Relaxed structures: ZrNbSn

In ZrNbSn, one Sn atom in 10 was replaced by Si, Sb or Pb. All runs used one cell of 30 atoms, in which the atoms and the lattice relaxed.

ZrNbSn (I4/mmm), relaxed in r2SCAN:
{"group": "I4/mmm", "cell": {"a": 4.049, "c": 15.557}, "sites": [["Nb", "4c", 0, 0.5, 0], ["Sn", "4e", 0, 0, 0.3633], ["Zr", "4e", 0, 0, 0.1728]]}

ZrNbSn (I4/mmm), relaxed in PBEsol:
{"group": "I4/mmm", "cell": {"a": 4.007, "c": 15.425}, "sites": [["Nb", "4c", 0, 0.5, 0], ["Sn", "4e", 0, 0, 0.3632], ["Zr", "4e", 0, 0, 0.1732]]}

ZrNbSn (I4/mmm), relaxed in r2SCAN+rVV10:
{"group": "I4/mmm", "cell": {"a": 4.034, "c": 15.519}, "sites": [["Nb", "4c", 0, 0.5, 0], ["Sn", "4e", 0, 0, 0.3633], ["Zr", "4e", 0, 0, 0.1731]]}

ZrNbSn (I4/mmm), relaxed in HSE06:
{"group": "I4/mmm", "cell": {"a": 4.03, "c": 15.511}, "sites": [["Nb", "4c", 0, 0.5, 0], ["Sn", "4e", 0, 0, 0.3638], ["Zr", "4e", 0, 0, 0.1734]]}

Si substituting for Sn in ZrNbSn (I4/mmm), 1 in 10, relaxed in r2SCAN:
{"group": "I4", "cell": {"a": 9.002, "c": 15.498}, "sites": [["Nb", "4b", 0, 0.5, 0.3003], ["Nb", "8c", 0.0983, 0.8013, 0.2973], ["Nb", "8c", 0.102, 0.8011, 0.7991], ["Si", "2a", 0, 0, 0.1718], ["Sn", "2a", 0, 0, 0.4363], ["Sn", "8c", 0.0936, 0.3029, 0.6618], ["Sn", "8c", 0.0996, 0.2983, 0.9366], ["Zr", "2a", 0, 0, 0.6265], ["Zr", "2a", 0, 0, 0.986], ["Zr", "8c", 0.0975, 0.2833, 0.1281], ["Zr", "8c", 0.1001, 0.3002, 0.4718]]}

Si substituting for Sn in ZrNbSn (I4/mmm), 1 in 10, relaxed in PBEsol:
{"group": "I4", "cell": {"a": 8.911, "c": 15.365}, "sites": [["Nb", "4b", 0, 0.5, 0.3004], ["Nb", "8c", 0.0984, 0.8011, 0.2974], ["Nb", "8c", 0.102, 0.8013, 0.7991], ["Si", "2a", 0, 0, 0.1718], ["Sn", "2a", 0, 0, 0.4361], ["Sn", "8c", 0.0932, 0.3031, 0.6616], ["Sn", "8c", 0.0994, 0.298, 0.9367], ["Zr", "2a", 0, 0, 0.6258], ["Zr", "2a", 0, 0, 0.9867], ["Zr", "8c", 0.0977, 0.2831, 0.1279], ["Zr", "8c", 0.0998, 0.3, 0.4721]]}

Si substituting for Sn in ZrNbSn (I4/mmm), 1 in 10, relaxed in r2SCAN+rVV10:
{"group": "I4", "cell": {"a": 8.971, "c": 15.459}, "sites": [["Nb", "4b", 0, 0.5, 0.3003], ["Nb", "8c", 0.0983, 0.8012, 0.2974], ["Nb", "8c", 0.102, 0.8011, 0.7991], ["Si", "2a", 0, 0, 0.1716], ["Sn", "2a", 0, 0, 0.4363], ["Sn", "8c", 0.0936, 0.3029, 0.6618], ["Sn", "8c", 0.0996, 0.2983, 0.9366], ["Zr", "2a", 0, 0, 0.6262], ["Zr", "2a", 0, 0, 0.9859], ["Zr", "8c", 0.0976, 0.2837, 0.1279], ["Zr", "8c", 0.1, 0.3001, 0.4721]]}

Si substituting for Sn in ZrNbSn (I4/mmm), 1 in 10, relaxed in HSE06:
{"group": "I4", "cell": {"a": 8.962, "c": 15.452}, "sites": [["Nb", "4b", 0, 0.5, 0.3003], ["Nb", "8c", 0.0983, 0.8012, 0.2974], ["Nb", "8c", 0.1018, 0.8011, 0.7992], ["Si", "2a", 0, 0, 0.1719], ["Sn", "2a", 0, 0, 0.4358], ["Sn", "8c", 0.0938, 0.3027, 0.6624], ["Sn", "8c", 0.0997, 0.2983, 0.9361], ["Zr", "2a", 0, 0, 0.626], ["Zr", "2a", 0, 0, 0.9858], ["Zr", "8c", 0.0976, 0.2841, 0.1275], ["Zr", "8c", 0.1001, 0.3003, 0.4725]]}

Sb substituting for Sn in ZrNbSn (I4/mmm), 1 in 10, relaxed in r2SCAN:
{"group": "I4", "cell": {"a": 9.06, "c": 15.527}, "sites": [["Nb", "4b", 0, 0.5, 0.2], ["Nb", "8c", 0.0999, 0.8004, 0.2001], ["Nb", "8c", 0.1003, 0.7996, 0.6998], ["Sb", "2a", 0, 0, 0.5641], ["Sn", "2a", 0, 0, 0.8366], ["Sn", "8c", 0.0994, 0.2999, 0.0632], ["Sn", "8c", 0.1001, 0.2999, 0.3367], ["Zr", "2a", 0, 0, 0.0274], ["Zr", "2a", 0, 0, 0.3735], ["Zr", "8c", 0.0998, 0.2993, 0.5275], ["Zr", "8c", 0.0998, 0.3, 0.8723]]}

Sb substituting for Sn in ZrNbSn (I4/mmm), 1 in 10, relaxed in PBEsol:
{"group": "I4", "cell": {"a": 8.968, "c": 15.389}, "sites": [["Nb", "4b", 0, 0.5, 0.3], ["Nb", "8c", 0.1, 0.8005, 0.8001], ["Nb", "8c", 0.1003, 0.7995, 0.2998], ["Sb", "2a", 0, 0, 0.1642], ["Sn", "2a", 0, 0, 0.4365], ["Sn", "8c", 0.0992, 0.2999, 0.6631], ["Sn", "8c", 0.1, 0.2999, 0.9368], ["Zr", "2a", 0, 0, 0.6269], ["Zr", "2a", 0, 0, 0.974], ["Zr", "8c", 0.0998, 0.299, 0.1273], ["Zr", "8c", 0.0998, 0.2999, 0.4725]]}

Sb substituting for Sn in ZrNbSn (I4/mmm), 1 in 10, relaxed in r2SCAN+rVV10:
{"group": "I4", "cell": {"a": 9.027, "c": 15.49}, "sites": [["Nb", "4b", 0, 0.5, 0.3], ["Nb", "8c", 0.1, 0.8004, 0.8001], ["Nb", "8c", 0.1003, 0.7996, 0.2998], ["Sb", "2a", 0, 0, 0.1641], ["Sn", "2a", 0, 0, 0.4365], ["Sn", "8c", 0.0994, 0.2999, 0.6632], ["Sn", "8c", 0.1001, 0.2999, 0.9367], ["Zr", "2a", 0, 0, 0.627], ["Zr", "2a", 0, 0, 0.9738], ["Zr", "8c", 0.0998, 0.3, 0.4726], ["Zr", "8c", 0.0999, 0.2993, 0.1272]]}

Sb substituting for Sn in ZrNbSn (I4/mmm), 1 in 10, relaxed in HSE06:
{"group": "I4", "cell": {"a": 9.015, "c": 15.48}, "sites": [["Nb", "4b", 0, 0.5, 0.3001], ["Nb", "8c", 0.0999, 0.8004, 0.8001], ["Nb", "8c", 0.1002, 0.7996, 0.2998], ["Sb", "2a", 0, 0, 0.1649], ["Sn", "2a", 0, 0, 0.4359], ["Sn", "8c", 0.0993, 0.3, 0.6638], ["Sn", "8c", 0.1001, 0.2999, 0.936], ["Zr", "2a", 0, 0, 0.6266], ["Zr", "2a", 0, 0, 0.9746], ["Zr", "8c", 0.0998, 0.2991, 0.1267], ["Zr", "8c", 0.0998, 0.3001, 0.4731]]}

Pb substituting for Sn in ZrNbSn (I4/mmm), 1 in 10, relaxed in r2SCAN:
{"group": "I4", "cell": {"a": 9.065, "c": 15.568}, "sites": [["Nb", "4b", 0, 0.5, 0.3], ["Nb", "8c", 0.0998, 0.7996, 0.8001], ["Nb", "8c", 0.1001, 0.7998, 0.3007], ["Pb", "2a", 0, 0, 0.1605], ["Sn", "2a", 0, 0, 0.4369], ["Sn", "8c", 0.1001, 0.3004, 0.9368], ["Sn", "8c", 0.1015, 0.2995, 0.6637], ["Zr", "2a", 0, 0, 0.6274], ["Zr", "2a", 0, 0, 0.9692], ["Zr", "8c", 0.1, 0.2999, 0.4731], ["Zr", "8c", 0.1006, 0.3036, 0.1271]]}

Pb substituting for Sn in ZrNbSn (I4/mmm), 1 in 10, relaxed in PBEsol:
{"group": "I4", "cell": {"a": 8.976, "c": 15.425}, "sites": [["Nb", "4b", 0, 0.5, 0.3], ["Nb", "8c", 0.0997, 0.7996, 0.8001], ["Nb", "8c", 0.1001, 0.7998, 0.3007], ["Pb", "2a", 0, 0, 0.1603], ["Sn", "2a", 0, 0, 0.4371], ["Sn", "8c", 0.1001, 0.3004, 0.9369], ["Sn", "8c", 0.1016, 0.2994, 0.6635], ["Zr", "2a", 0, 0, 0.6273], ["Zr", "2a", 0, 0, 0.9693], ["Zr", "8c", 0.1, 0.3, 0.4732], ["Zr", "8c", 0.1006, 0.3038, 0.127]]}

Pb substituting for Sn in ZrNbSn (I4/mmm), 1 in 10, relaxed in r2SCAN+rVV10:
{"group": "I4", "cell": {"a": 9.033, "c": 15.528}, "sites": [["Nb", "4b", 0, 0.5, 0.2], ["Nb", "8c", 0.0998, 0.7996, 0.2001], ["Nb", "8c", 0.1001, 0.7998, 0.7007], ["Pb", "2a", 0, 0, 0.5605], ["Sn", "2a", 0, 0, 0.8369], ["Sn", "8c", 0.1001, 0.3004, 0.3368], ["Sn", "8c", 0.1014, 0.2995, 0.0637], ["Zr", "2a", 0, 0, 0.0271], ["Zr", "2a", 0, 0, 0.3696], ["Zr", "8c", 0.1, 0.2999, 0.8733], ["Zr", "8c", 0.1006, 0.3034, 0.5269]]}

Pb substituting for Sn in ZrNbSn (I4/mmm), 1 in 10, relaxed in HSE06:
{"group": "I4", "cell": {"a": 9.022, "c": 15.531}, "sites": [["Nb", "4b", 0, 0.5, 0.3], ["Nb", "8c", 0.0998, 0.7996, 0.8001], ["Nb", "8c", 0.1, 0.7998, 0.3007], ["Pb", "2a", 0, 0, 0.1613], ["Sn", "2a", 0, 0, 0.4363], ["Sn", "8c", 0.1, 0.3004, 0.9362], ["Sn", "8c", 0.1013, 0.2995, 0.6642], ["Zr", "2a", 0, 0, 0.6266], ["Zr", "2a", 0, 0, 0.9703], ["Zr", "8c", 0.1, 0.2998, 0.4738], ["Zr", "8c", 0.1006, 0.3033, 0.1263]]}
